Relaxed structures: Hf3Ru3As2P

Biaxial strain was applied to Hf3Ru3As2P in the (11-20) plane. Positive strain is tensile. The atoms and the rest of the lattice relaxed, so that the only stress is the imposed one.

Hf3Ru3As2P (P-6), -3% biaxial strain in the (11-20) plane, relaxed in PBEsol (GPAW):
{"group": "Pm", "cell": {"a": 6.358, "b": 3.748, "c": 6.361, "beta": 117.01}, "sites": [["As", "1a", 0.671, 0, 0.3408], ["As", "1b", 0.3319, 0.5, 0.6657], ["Hf", "1a", 0.0795, 0, 0.7548], ["Hf", "1a", 0.2364, 0, 0.3154], ["Hf", "1a", 0.6733, 0, 0.9189], ["P", "1b", 0.9996, 0.5, 0.9971], ["Ru", "1b", 0.4182, 0.5, 0.0939], ["Ru", "1b", 0.6782, 0.5, 0.5911], ["Ru", "1b", 0.9118, 0.5, 0.3223]]}

Hf3Ru3As2P (P-6), -1.5% biaxial strain in the (11-20) plane, relaxed in PBEsol (GPAW):
{"group": "Pm", "cell": {"a": 6.405, "b": 3.806, "c": 6.406, "beta": 118.56}, "sites": [["As", "1a", 0.6688, 0, 0.337], ["As", "1b", 0.3326, 0.5, 0.6661], ["Hf", "1a", 0.0811, 0, 0.7577], ["Hf", "1a", 0.2379, 0, 0.3188], ["Hf", "1a", 0.6758, 0, 0.918], ["P", "1b", 0.9998, 0.5, 0.9987], ["Ru", "1b", 0.415, 0.5, 0.0918], ["Ru", "1b", 0.6781, 0.5, 0.5893], ["Ru", "1b", 0.9109, 0.5, 0.3225]]}

Hf3Ru3As2P (P-6), +1.5% biaxial strain in the (11-20) plane, relaxed in PBEsol (GPAW):
9
Lattice="-5.6744 0 3.187 5.675 0 3.188 0 3.9215 0" pbc="T T T"
P 0.005 0 0.004
Ru -1.823 0 1.586
Hf 0.476 1.961 1.805
Hf 3.857 1.961 2.701
As 1.892 0 3.192
As -1.901 1.96 3.17
Ru -3.335 0 3.923
Ru -0.515 3.921 4.028
Hf 1.346 1.961 5.091

Hf3Ru3As2P (P-6), +3% biaxial strain in the (11-20) plane, relaxed in PBEsol (GPAW):
9
Lattice="-5.7576 -0.0001 3.1479 5.7595 -0.0001 3.1515 0 3.9795 -0.0001" pbc="T T T"
P 0.011 0 0.007
Ru -1.845 0 1.553
Hf 0.486 1.99 1.801
Hf 3.927 1.99 2.685
As -1.939 1.99 3.119
As 1.921 0 3.156
Ru -3.386 0 3.867
Ru -0.524 3.979 3.973
Hf 1.357 1.99 5.037

Hf3Ru3As2P (P-6), +3% biaxial strain in the (11-20) plane, other dimensions held, relaxed in PBEsol (GPAW):
9
Lattice="-5.7585 0 3.2279 5.7585 0 3.2279 0 3.9795 0" pbc="T T T"
P 0.006 0.001 0.003
Ru -1.841 0 1.604
Hf 0.475 1.991 1.824
Hf 3.927 1.991 2.735
As 1.921 0.001 3.23
As -1.931 1.989 3.211
Ru -3.392 3.978 3.966
Ru -0.525 3.977 4.086
Hf 1.362 1.991 5.164
